Relaxed structures: Pb7S5Se2

Films of Pb7S5Se2 were cut with (010), (100) or (110) faces. Each has the bulk's composition, and bare surfaces. Indices refer to the conventional cell of the ordered crystal (P-1). On the cubic axes of the simpler crystal in which S and Se aren't told apart, (010) is of the type {211}, (100) is of the type {431} and (110) is of the type {431}. The in-plane lattice was held at the bulk's, and all atoms relaxed.

The (010) surface of Pb7S5Se2 (P-1), 8.5 Å film, relaxed in HSE06:
14
Lattice="4.2523 0.0045 0 -0.0129 10.4627 0 0 0 20.4234" pbc="T T F"
Pb 2.14 8.409 6.727
S 2.148 3.7 6.813
Pb 0.024 2.164 7.626
S 0.014 7.014 7.765
Se 2.14 10.33 8.707
Pb 2.148 5.2 8.968
S 0.021 3.492 10.212
Pb 0.015 8.724 10.212
Pb 2.147 1.789 11.455
Se 2.142 7.122 11.717
S 0.015 10.433 12.658
Pb 0.018 4.82 12.798
S 2.147 3.289 13.611
Pb 2.142 9.042 13.697

The (010) surface of Pb7S5Se2 (P-1), 8.5 Å film, relaxed in PBEsol:
14
Lattice="4.215 0.0047 0 -0.0122 10.3209 0 0 0 20.4234" pbc="T T F"
S 2.128 3.669 6.823
Pb 2.123 8.321 6.774
Pb 0.023 2.126 7.638
S 0.017 6.903 7.791
Se 2.121 10.245 8.768
Pb 2.127 5.145 9.007
S 0.021 3.445 10.212
Pb 0.015 8.605 10.212
Pb 2.13 1.749 11.417
Se 2.124 6.97 11.656
S 0.013 10.307 12.632
Pb 0.019 4.764 12.786
S 2.129 3.225 13.6
Pb 2.122 8.895 13.649

The (010) surface of Pb7S5Se2 (P-1), 8.5 Å film, relaxed in r2SCAN:
14
Lattice="4.2678 0.0049 0 -0.012 10.4471 0 0 0 20.4234" pbc="T T F"
Pb 2.15 8.398 6.721
S 2.155 3.707 6.806
Pb 0.023 2.165 7.615
S 0.017 6.996 7.763
Se 2.147 10.318 8.709
Pb 2.153 5.201 8.977
S 0.021 3.487 10.212
Pb 0.015 8.71 10.212
Pb 2.157 1.777 11.446
Se 2.151 7.107 11.715
S 0.013 10.425 12.661
Pb 0.02 4.809 12.808
S 2.156 3.271 13.618
Pb 2.149 9.028 13.703

The (100) surface of Pb7S5Se2 (P-1), 8.2 Å film, relaxed in HSE06:
28
Lattice="10.4627 0.0151 0 -3.4841 8.868 0 0 0 20.5972" pbc="T T F"
Se 7.104 1.268 6.487
Pb 1.596 1.297 6.704
Pb 5.319 3.414 7.017
S 0.22 3.468 7.165
S 3.475 5.967 7.836
Pb -1.783 6.132 7.76
Pb 2.138 8.339 8.11
S 7.117 8.379 8.208
S 3.511 1.944 8.575
Pb 8.764 2.015 8.624
S 7.024 4.408 8.959
Pb 1.877 4.304 9.247
Pb 5.245 6.678 9.838
Se -0.061 6.679 9.992
Se 7.056 0.181 10.606
Pb 1.751 0.182 10.76
Pb 5.119 2.556 11.35
S -0.029 2.452 11.638
Pb -1.769 4.845 11.973
S 3.485 4.917 12.022
S 6.857 7.364 12.389
Pb 1.373 7.389 12.487
Pb 8.778 0.728 12.837
S 3.521 0.893 12.762
S 6.775 3.392 13.432
Pb 1.676 3.447 13.58
Pb 5.4 5.563 13.893
Se -0.109 5.592 14.11

The (100) surface of Pb7S5Se2 (P-1), 8.2 Å film, relaxed in PBEsol:
28
Lattice="10.3209 0.0057 0 -3.4447 8.7685 0 0 0 20.5972" pbc="T T F"
Se 7.019 1.26 6.509
Pb 1.55 1.293 6.755
Pb 5.224 3.378 7.128
S 0.171 3.494 7.227
S 3.452 5.861 7.845
Pb -1.717 5.964 7.819
Pb 2.079 8.222 8.08
S 7.005 8.264 8.221
S 3.45 1.839 8.659
Pb 8.662 1.925 8.685
S 6.922 4.31 9.105
Pb 1.847 4.252 9.314
Pb 5.168 6.584 9.883
Se -0.005 6.608 10.004
Se 6.899 0.166 10.593
Pb 1.726 0.19 10.714
Pb 5.048 2.522 11.284
S -0.028 2.465 11.492
Pb -1.767 4.85 11.912
S 3.445 4.935 11.938
S 6.765 7.285 12.376
Pb 1.371 7.321 12.517
Pb 8.612 0.81 12.778
S 3.443 0.913 12.753
S 6.723 3.28 13.37
Pb 1.671 3.397 13.469
Pb 5.345 5.481 13.842
Se -0.125 5.515 14.088

The (100) surface of Pb7S5Se2 (P-1), 8.2 Å film, relaxed in r2SCAN:
28
Lattice="10.4471 0.0048 0 -3.4876 8.8759 0 0 0 20.5972" pbc="T T F"
Se 7.112 1.259 6.489
Pb 1.6 1.29 6.699
Pb 5.31 3.406 7.01
S 0.222 3.474 7.159
S 3.467 5.957 7.831
Pb -1.769 6.136 7.755
Pb 2.117 8.333 8.092
S 7.09 8.372 8.202
S 3.511 1.929 8.585
Pb 8.762 2.006 8.638
S 7.012 4.402 8.963
Pb 1.866 4.299 9.262
Pb 5.231 6.671 9.843
Se -0.056 6.684 9.998
Se 7.034 0.173 10.599
Pb 1.747 0.186 10.754
Pb 5.112 2.557 11.335
S -0.034 2.454 11.634
Pb -1.784 4.851 11.959
S 3.467 4.927 12.012
S 6.847 7.365 12.395
Pb 1.373 7.4 12.505
Pb 8.747 0.72 12.842
S 3.511 0.9 12.766
S 6.756 3.382 13.438
Pb 1.668 3.45 13.587
Pb 5.378 5.567 13.898
Se -0.134 5.598 14.108

The (110) surface of Pb7S5Se2 (P-1), 8.2 Å film, relaxed in HSE06:
28
Lattice="10.4627 0.01 0 -3.4787 8.8701 0 0 0 20.5822" pbc="T T F"
Se 7.087 1.243 6.48
Pb 1.578 1.274 6.697
Pb 5.303 3.389 7.01
S 0.204 3.447 7.158
S 3.46 5.944 7.828
Pb -1.797 6.111 7.753
Pb 2.125 8.317 8.103
S 7.104 8.354 8.2
S 3.493 1.92 8.568
Pb 8.747 1.989 8.616
S 7.009 4.383 8.952
Pb 1.861 4.282 9.24
Pb 5.23 6.654 9.83
Se -0.075 6.658 9.984
Se 7.038 0.155 10.598
Pb 1.732 0.16 10.752
Pb 5.102 2.532 11.342
S -0.046 2.431 11.631
Pb -1.784 4.825 11.966
S 3.469 4.893 12.014
S 6.842 7.339 12.382
Pb 1.359 7.367 12.48
Pb 8.76 0.702 12.829
S 3.503 0.87 12.754
S 6.759 3.367 13.424
Pb 1.66 3.424 13.573
Pb 5.384 5.539 13.885
Se -0.124 5.571 14.103

The (110) surface of Pb7S5Se2 (P-1), 8.2 Å film, relaxed in PBEsol:
28
Lattice="10.3209 0.0003 0 -3.4397 8.7725 0 0 0 20.5822" pbc="T T F"
Se 7.001 1.235 6.502
Pb 1.532 1.272 6.748
Pb 5.207 3.355 7.121
S 0.154 3.473 7.22
S 3.436 5.84 7.837
Pb -1.733 5.945 7.812
Pb 2.065 8.201 8.073
S 6.991 8.241 8.214
S 3.432 1.817 8.652
Pb 8.644 1.9 8.678
S 6.906 4.286 9.098
Pb 1.831 4.232 9.306
Pb 5.154 6.562 9.876
Se -0.02 6.589 9.996
Se 6.881 0.141 10.586
Pb 1.708 0.168 10.707
Pb 5.031 2.498 11.276
S -0.044 2.444 11.484
Pb -1.782 4.83 11.904
S 3.43 4.913 11.93
S 6.752 7.262 12.369
Pb 1.357 7.301 12.509
S 3.425 0.89 12.745
Pb 8.595 0.784 12.77
S 6.708 3.257 13.362
Pb 1.655 3.375 13.461
Pb 5.33 5.458 13.834
Se -0.139 5.494 14.08

The (110) surface of Pb7S5Se2 (P-1), 8.2 Å film, relaxed in r2SCAN:
28
Lattice="10.4471 -0.0007 0 -3.4826 8.8793 0 0 0 20.5822" pbc="T T F"
Se 7.094 1.234 6.482
Pb 1.582 1.268 6.692
Pb 5.293 3.382 7.003
S 0.205 3.453 7.152
Pb -1.784 6.117 7.747
S 3.452 5.934 7.824
Pb 2.103 8.312 8.085
S 7.077 8.348 8.195
S 3.493 1.907 8.578
Pb 8.744 1.98 8.63
S 6.996 4.378 8.956
Pb 1.85 4.278 9.254
Pb 5.216 6.648 9.835
Se -0.071 6.664 9.991
Se 7.016 0.147 10.591
Pb 1.729 0.163 10.747
Pb 5.095 2.533 11.328
S -0.051 2.433 11.626
Pb -1.799 4.831 11.952
S 3.452 4.904 12.004
S 6.833 7.341 12.387
Pb 1.359 7.379 12.497
Pb 8.729 0.694 12.835
S 3.493 0.876 12.758
S 6.74 3.358 13.431
Pb 1.652 3.429 13.579
Pb 5.363 5.543 13.89
Se -0.149 5.577 14.1
